Relaxed structures: CaIn2Bi

In CaIn2Bi, every Bi atom was replaced by As, Sb or Pb. Each began in the structure of CaIn2Bi, and the atoms and the lattice relaxed within its symmetry.

CaIn2Bi (P4/mmm), relaxed in PBEsol (our DFT code):
{"group": "P4/mmm", "cell": {"a": 4.6, "c": 5.105}, "sites": [["Bi", "1c", 0.5, 0.5, 0], ["Ca", "1a", 0, 0, 0], ["In", "2e", 0, 0.5, 0.5]]}

CaIn2Bi (P4/mmm), relaxed in LAK (VASP):
{"group": "P4/mmm", "cell": {"a": 4.76, "c": 5.329}, "sites": [["Bi", "1c", 0.5, 0.5, 0], ["Ca", "1a", 0, 0, 0], ["In", "2e", 0, 0.5, 0.5]]}

CaIn2Bi (P4/mmm), relaxed in HSE06 (our DFT code):
{"group": "P4/mmm", "cell": {"a": 4.706, "c": 5.118}, "sites": [["Bi", "1c", 0.5, 0.5, 0], ["Ca", "1a", 0, 0, 0], ["In", "2e", 0, 0.5, 0.5]]}

CaIn2Bi (P4/mmm), relaxed in WC (SIESTA):
{"group": "P4/mmm", "cell": {"a": 4.622, "c": 5.146}, "sites": [["Bi", "1c", 0.5, 0.5, 0], ["Ca", "1a", 0, 0, 0], ["In", "2e", 0, 0.5, 0.5]]}

CaIn2As (P4/mmm), unstable to distortion according to a learned potential, relaxed in PBEsol (our DFT code):
{"group": "P4/mmm", "cell": {"a": 4.316, "c": 5.087}, "sites": [["As", "1c", 0.5, 0.5, 0], ["Ca", "1a", 0, 0, 0], ["In", "2e", 0, 0.5, 0.5]]}

CaIn2As (P4/mmm), unstable to distortion according to a learned potential, relaxed in LAK (VASP):
{"group": "P4/mmm", "cell": {"a": 4.412, "c": 5.402}, "sites": [["As", "1c", 0.5, 0.5, 0], ["Ca", "1a", 0, 0, 0], ["In", "2e", 0, 0.5, 0.5]]}

CaIn2As (P4/mmm), unstable to distortion according to a learned potential, relaxed in HSE06 (our DFT code):
{"group": "P4/mmm", "cell": {"a": 4.342, "c": 5.307}, "sites": [["As", "1c", 0.5, 0.5, 0], ["Ca", "1a", 0, 0, 0], ["In", "2e", 0, 0.5, 0.5]]}

CaIn2As (P4/mmm), unstable to distortion according to a learned potential, relaxed in WC (SIESTA):
{"group": "P4/mmm", "cell": {"a": 4.341, "c": 5.139}, "sites": [["As", "1c", 0.5, 0.5, 0], ["Ca", "1a", 0, 0, 0], ["In", "2e", 0, 0.5, 0.5]]}

CaIn2Sb (P4/mmm), relaxed in PBEsol (our DFT code):
{"group": "P4/mmm", "cell": {"a": 4.522, "c": 5.06}, "sites": [["Ca", "1a", 0, 0, 0], ["In", "2e", 0, 0.5, 0.5], ["Sb", "1c", 0.5, 0.5, 0]]}

CaIn2Sb (P4/mmm), relaxed in LAK (VASP):
{"group": "P4/mmm", "cell": {"a": 4.634, "c": 5.358}, "sites": [["Ca", "1a", 0, 0, 0], ["In", "2e", 0, 0.5, 0.5], ["Sb", "1c", 0.5, 0.5, 0]]}

CaIn2Sb (P4/mmm), relaxed in HSE06 (our DFT code):
{"group": "P4/mmm", "cell": {"a": 4.624, "c": 5.108}, "sites": [["Ca", "1a", 0, 0, 0], ["In", "2e", 0, 0.5, 0.5], ["Sb", "1c", 0.5, 0.5, 0]]}

CaIn2Sb (P4/mmm), relaxed in WC (SIESTA):
{"group": "P4/mmm", "cell": {"a": 4.533, "c": 5.141}, "sites": [["Ca", "1a", 0, 0, 0], ["In", "2e", 0, 0.5, 0.5], ["Sb", "1c", 0.5, 0.5, 0]]}

CaIn2Pb (P4/mmm), relaxed in PBEsol (our DFT code):
{"group": "P4/mmm", "cell": {"a": 4.613, "c": 4.933}, "sites": [["Ca", "1a", 0, 0, 0], ["In", "2e", 0, 0.5, 0.5], ["Pb", "1c", 0.5, 0.5, 0]]}

CaIn2Pb (P4/mmm), relaxed in LAK (VASP):
{"group": "P4/mmm", "cell": {"a": 4.784, "c": 5.108}, "sites": [["Ca", "1a", 0, 0, 0], ["In", "2e", 0, 0.5, 0.5], ["Pb", "1c", 0.5, 0.5, 0]]}

CaIn2Pb (P4/mmm), relaxed in HSE06 (our DFT code):
{"group": "P4/mmm", "cell": {"a": 4.678, "c": 4.997}, "sites": [["Ca", "1a", 0, 0, 0], ["In", "2e", 0, 0.5, 0.5], ["Pb", "1c", 0.5, 0.5, 0]]}

CaIn2Pb (P4/mmm), relaxed in WC (SIESTA):
{"group": "P4/mmm", "cell": {"a": 4.628, "c": 4.956}, "sites": [["Ca", "1a", 0, 0, 0], ["In", "2e", 0, 0.5, 0.5], ["Pb", "1c", 0.5, 0.5, 0]]}

CaIn2Sb (P4/mmm), held on the lattice of CaIn2Bi, relaxed in r2SCAN (our DFT code):
{"group": "P4/mmm", "cell": {"a": 4.622, "c": 5.267}, "sites": [["Ca", "1a", 0, 0, 0], ["In", "2e", 0, 0.5, 0.5], ["Sb", "1c", 0.5, 0.5, 0]]}

CaIn2Sb (P4/mmm), held on the lattice of CaIn2Bi, relaxed in PBEsol (our DFT code):
{"group": "P4/mmm", "cell": {"a": 4.6, "c": 5.105}, "sites": [["Ca", "1a", 0, 0, 0], ["In", "2e", 0, 0.5, 0.5], ["Sb", "1c", 0.5, 0.5, 0]]}

CaIn2Sb (P4/mmm), held on the lattice of CaIn2Bi, relaxed in LAK (VASP):
{"group": "P4/mmm", "cell": {"a": 4.753, "c": 5.346}, "sites": [["Ca", "1a", 0, 0, 0], ["In", "2e", 0, 0.5, 0.5], ["Sb", "1c", 0.5, 0.5, 0]]}

CaIn2Sb (P4/mmm), held on the lattice of CaIn2Bi, relaxed in HSE06 (our DFT code):
{"group": "P4/mmm", "cell": {"a": 4.703, "c": 5.125}, "sites": [["Ca", "1a", 0, 0, 0], ["In", "2e", 0, 0.5, 0.5], ["Sb", "1c", 0.5, 0.5, 0]]}

CaIn2Sb (P4/mmm), held on the lattice of CaIn2Bi, relaxed in WC (SIESTA):
{"group": "P4/mmm", "cell": {"a": 4.616, "c": 5.159}, "sites": [["Ca", "1a", 0, 0, 0], ["In", "2e", 0, 0.5, 0.5], ["Sb", "1c", 0.5, 0.5, 0]]}
